Relaxed structures: URuSb2

In URuSb2, every Ru atom was replaced by Co, Ni or Pd. Each began in the structure of URuSb2, and the atoms and the lattice relaxed within its symmetry.

URuSb2 (P4/nmm), spin-polarized, relaxed in MS0 (VASP) (doubtful):
{"group": "P4/nmm", "origin": 2, "cell": {"a": 4.328, "c": 9.099}, "sites": [["Ru", "2b", 0.25, 0.75, 0.5], ["Sb", "2a", 0.25, 0.75, 0], ["Sb", "2c", 0.25, 0.25, 0.3257], ["U", "2c", 0.25, 0.25, 0.7322]]}

UCoSb2 (P4/nmm), spin-polarized, not the ground state, relaxed in LDA (our DFT code) (doubtful):
{"group": "P4/nmm", "origin": 2, "cell": {"a": 4.257, "c": 8.707}, "sites": [["Co", "2b", 0.25, 0.75, 0.5], ["Sb", "2a", 0.25, 0.75, 0], ["Sb", "2c", 0.25, 0.25, 0.3364], ["U", "2c", 0.25, 0.25, 0.7213]]}

UCoSb2 (P4/nmm), spin-polarized, not the ground state, relaxed in MS0 (VASP):
{"group": "P4/nmm", "origin": 2, "cell": {"a": 4.305, "c": 8.864}, "sites": [["Co", "2b", 0.25, 0.75, 0.5], ["Sb", "2a", 0.25, 0.75, 0], ["Sb", "2c", 0.25, 0.25, 0.3373], ["U", "2c", 0.25, 0.25, 0.727]]}

UCoSb2 (P4/nmm), spin-polarized, not the ground state, relaxed in HSE06 (our DFT code) (doubtful):
{"group": "P4/nmm", "origin": 2, "cell": {"a": 4.353, "c": 9.255}, "sites": [["Co", "2b", 0.25, 0.75, 0.5], ["Sb", "2a", 0.25, 0.75, 0], ["Sb", "2c", 0.25, 0.25, 0.3495], ["U", "2c", 0.25, 0.25, 0.7298]]}

UNiSb2 (P4/nmm), spin-polarized, not the ground state, relaxed in MS0 (VASP):
{"group": "P4/nmm", "origin": 2, "cell": {"a": 4.321, "c": 8.918}, "sites": [["Ni", "2b", 0.25, 0.75, 0.5], ["Sb", "2a", 0.25, 0.75, 0], ["Sb", "2c", 0.25, 0.25, 0.3436], ["U", "2c", 0.25, 0.25, 0.7301]]}

UPdSb2 (P4/nmm), spin-polarized, not the ground state, relaxed in LDA (our DFT code):
{"group": "P4/nmm", "origin": 2, "cell": {"a": 4.264, "c": 9.392}, "sites": [["Pd", "2b", 0.25, 0.75, 0.5], ["Sb", "2a", 0.25, 0.75, 0], ["Sb", "2c", 0.25, 0.25, 0.3196], ["U", "2c", 0.25, 0.25, 0.7469]]}

UPdSb2 (P4/nmm), spin-polarized, not the ground state, relaxed in r2SCAN (our DFT code) (doubtful):
{"group": "P4/nmm", "origin": 2, "cell": {"a": 4.352, "c": 10.055}, "sites": [["Pd", "2b", 0.25, 0.75, 0.5], ["Sb", "2a", 0.25, 0.75, 0], ["Sb", "2c", 0.25, 0.25, 0.3358], ["U", "2c", 0.25, 0.25, 0.7544]]}

UPdSb2 (P4/nmm), spin-polarized, not the ground state, relaxed in MS0 (VASP):
{"group": "P4/nmm", "origin": 2, "cell": {"a": 4.369, "c": 9.323}, "sites": [["Pd", "2b", 0.25, 0.75, 0.5], ["Sb", "2a", 0.25, 0.75, 0], ["Sb", "2c", 0.25, 0.25, 0.3243], ["U", "2c", 0.25, 0.25, 0.7437]]}

UPdSb2 (P4/nmm), spin-polarized, not the ground state, relaxed in HSE06 (our DFT code) (doubtful):
{"group": "P4/nmm", "origin": 2, "cell": {"a": 4.359, "c": 9.722}, "sites": [["Pd", "2b", 0.25, 0.75, 0.5], ["Sb", "2a", 0.25, 0.75, 0], ["Sb", "2c", 0.25, 0.25, 0.3292], ["U", "2c", 0.25, 0.25, 0.7473]]}
